Relaxed structures: Rb2WOCl5

A uniaxial stress strained Rb2WOCl5 along [001]. Positive strain is tensile. Indices refer to the conventional cell of the ordered crystal (I4mm). The atoms and the rest of the lattice relaxed, so that the only stress is the imposed one.

Rb2WOCl5 (I4mm), relaxed in PBEsol:
{"group": "I4mm", "cell": {"a": 6.905, "c": 9.922}, "sites": [["Cl", "2a", 0, 0, 0.5149], ["Cl", "8c", 0.242, 0.242, 0.7477], ["O", "2a", 0, 0, 0.9431], ["Rb", "4b", 0, 0.5, 0.4987], ["W", "2a", 0, 0, 0.7704]]}

Rb2WOCl5 (I4mm), relaxed in r2SCAN+D3(BJ):
{"group": "I4mm", "cell": {"a": 6.894, "c": 9.861}, "sites": [["Cl", "2a", 0, 0, 0.5125], ["Cl", "8c", 0.2434, 0.2434, 0.7478], ["O", "2a", 0, 0, 0.9441], ["Rb", "4b", 0, 0.5, 0.4987], ["W", "2a", 0, 0, 0.7711]]}

Rb2WOCl5 (I4mm), relaxed in HSE06:
{"group": "I4mm", "cell": {"a": 7.068, "c": 10.207}, "sites": [["Cl", "2a", 0, 0, 0.5196], ["Cl", "8c", 0.2372, 0.2372, 0.7481], ["O", "2a", 0, 0, 0.9359], ["Rb", "4b", 0, 0.5, 0.4992], ["W", "2a", 0, 0, 0.77]]}

Rb2WOCl5 (I4mm), -0.75% uniaxial strain along [001], relaxed in r2SCAN:
{"group": "I4mm", "cell": {"a": 6.998, "c": 9.918}, "sites": [["Cl", "2a", 0, 0, 0.5134], ["Cl", "8c", 0.2404, 0.2404, 0.7482], ["O", "2a", 0, 0, 0.9424], ["Rb", "4b", 0, 0.5, 0.4987], ["W", "2a", 0, 0, 0.7705]]}

Rb2WOCl5 (I4mm), -0.75% uniaxial strain along [001], relaxed in PBEsol:
{"group": "I4mm", "cell": {"a": 6.922, "c": 9.847}, "sites": [["Cl", "2a", 0, 0, 0.5135], ["Cl", "8c", 0.2416, 0.2416, 0.7477], ["O", "2a", 0, 0, 0.9444], ["Rb", "4b", 0, 0.5, 0.4987], ["W", "2a", 0, 0, 0.7704]]}

Rb2WOCl5 (I4mm), -0.75% uniaxial strain along [001], relaxed in r2SCAN+D3(BJ):
{"group": "I4mm", "cell": {"a": 6.909, "c": 9.788}, "sites": [["Cl", "2a", 0, 0, 0.5111], ["Cl", "8c", 0.243, 0.243, 0.7479], ["O", "2a", 0, 0, 0.9454], ["Rb", "4b", 0, 0.5, 0.4987], ["W", "2a", 0, 0, 0.7711]]}

Rb2WOCl5 (I4mm), -0.75% uniaxial strain along [001], relaxed in HSE06:
{"group": "I4mm", "cell": {"a": 7.088, "c": 10.125}, "sites": [["Cl", "2a", 0, 0, 0.5181], ["Cl", "8c", 0.2367, 0.2367, 0.7481], ["O", "2a", 0, 0, 0.9373], ["Rb", "4b", 0, 0.5, 0.4992], ["W", "2a", 0, 0, 0.77]]}

Rb2WOCl5 (I4mm), +0.75% uniaxial strain along [001], relaxed in r2SCAN:
{"group": "I4mm", "cell": {"a": 6.966, "c": 10.068}, "sites": [["Cl", "2a", 0, 0, 0.5162], ["Cl", "8c", 0.2412, 0.2412, 0.7481], ["O", "2a", 0, 0, 0.9399], ["Rb", "4b", 0, 0.5, 0.4986], ["W", "2a", 0, 0, 0.7705]]}

Rb2WOCl5 (I4mm), +0.75% uniaxial strain along [001], relaxed in PBEsol:
{"group": "I4mm", "cell": {"a": 6.89, "c": 9.996}, "sites": [["Cl", "2a", 0, 0, 0.5163], ["Cl", "8c", 0.2425, 0.2425, 0.7476], ["O", "2a", 0, 0, 0.9419], ["Rb", "4b", 0, 0.5, 0.4987], ["W", "2a", 0, 0, 0.7704]]}

Rb2WOCl5 (I4mm), +0.75% uniaxial strain along [001], relaxed in r2SCAN+D3(BJ):
{"group": "I4mm", "cell": {"a": 6.878, "c": 9.936}, "sites": [["Cl", "2a", 0, 0, 0.5139], ["Cl", "8c", 0.2438, 0.2438, 0.7478], ["O", "2a", 0, 0, 0.9428], ["Rb", "4b", 0, 0.5, 0.4987], ["W", "2a", 0, 0, 0.7711]]}

Rb2WOCl5 (I4mm), +0.75% uniaxial strain along [001], relaxed in HSE06:
{"group": "I4mm", "cell": {"a": 7.055, "c": 10.278}, "sites": [["Cl", "2a", 0, 0, 0.5209], ["Cl", "8c", 0.2376, 0.2376, 0.748], ["O", "2a", 0, 0, 0.9348], ["Rb", "4b", 0, 0.5, 0.4993], ["W", "2a", 0, 0, 0.77]]}

Rb2WOCl5 (I4mm), +1.5% uniaxial strain along [001], relaxed in r2SCAN:
{"group": "I4mm", "cell": {"a": 6.951, "c": 10.143}, "sites": [["Cl", "2a", 0, 0, 0.5175], ["Cl", "8c", 0.2416, 0.2416, 0.7481], ["O", "2a", 0, 0, 0.9386], ["Rb", "4b", 0, 0.5, 0.4986], ["W", "2a", 0, 0, 0.7705]]}

Rb2WOCl5 (I4mm), +1.5% uniaxial strain along [001], relaxed in PBEsol:
{"group": "I4mm", "cell": {"a": 6.876, "c": 10.071}, "sites": [["Cl", "2a", 0, 0, 0.5177], ["Cl", "8c", 0.2429, 0.2429, 0.7476], ["O", "2a", 0, 0, 0.9406], ["Rb", "4b", 0, 0.5, 0.4987], ["W", "2a", 0, 0, 0.7705]]}

Rb2WOCl5 (I4mm), +1.5% uniaxial strain along [001], relaxed in r2SCAN+D3(BJ):
{"group": "I4mm", "cell": {"a": 6.864, "c": 10.01}, "sites": [["Cl", "2a", 0, 0, 0.5152], ["Cl", "8c", 0.2442, 0.2442, 0.7478], ["O", "2a", 0, 0, 0.9416], ["Rb", "4b", 0, 0.5, 0.4986], ["W", "2a", 0, 0, 0.7711]]}

Rb2WOCl5 (I4mm), +1.5% uniaxial strain along [001], relaxed in HSE06:
{"group": "I4mm", "cell": {"a": 7.04, "c": 10.355}, "sites": [["Cl", "2a", 0, 0, 0.5222], ["Cl", "8c", 0.238, 0.238, 0.748], ["O", "2a", 0, 0, 0.9336], ["Rb", "4b", 0, 0.5, 0.4993], ["W", "2a", 0, 0, 0.77]]}

Rb2WOCl5 (I4mm), +1.5% uniaxial strain along [001], other dimensions held, relaxed in r2SCAN:
{"group": "I4mm", "cell": {"a": 6.982, "c": 10.143}, "sites": [["Cl", "2a", 0, 0, 0.5175], ["Cl", "8c", 0.2407, 0.2407, 0.7482], ["O", "2a", 0, 0, 0.9384], ["Rb", "4b", 0, 0.5, 0.4987], ["W", "2a", 0, 0, 0.7703]]}

Rb2WOCl5 (I4mm), +1.5% uniaxial strain along [001], other dimensions held, relaxed in PBEsol:
{"group": "I4mm", "cell": {"a": 6.905, "c": 10.071}, "sites": [["Cl", "2a", 0, 0, 0.5177], ["Cl", "8c", 0.242, 0.242, 0.7476], ["O", "2a", 0, 0, 0.9404], ["Rb", "4b", 0, 0.5, 0.4987], ["W", "2a", 0, 0, 0.7703]]}

Rb2WOCl5 (I4mm), +1.5% uniaxial strain along [001], other dimensions held, relaxed in r2SCAN+D3(BJ):
{"group": "I4mm", "cell": {"a": 6.893, "c": 10.01}, "sites": [["Cl", "2a", 0, 0, 0.5152], ["Cl", "8c", 0.2434, 0.2434, 0.7479], ["O", "2a", 0, 0, 0.9414], ["Rb", "4b", 0, 0.5, 0.4987], ["W", "2a", 0, 0, 0.7709]]}

Rb2WOCl5 (I4mm), +1.5% uniaxial strain along [001], other dimensions held, relaxed in HSE06:
{"group": "I4mm", "cell": {"a": 7.072, "c": 10.355}, "sites": [["Cl", "2a", 0, 0, 0.5222], ["Cl", "8c", 0.237, 0.237, 0.748], ["O", "2a", 0, 0, 0.9334], ["Rb", "4b", 0, 0.5, 0.4993], ["W", "2a", 0, 0, 0.7699]]}
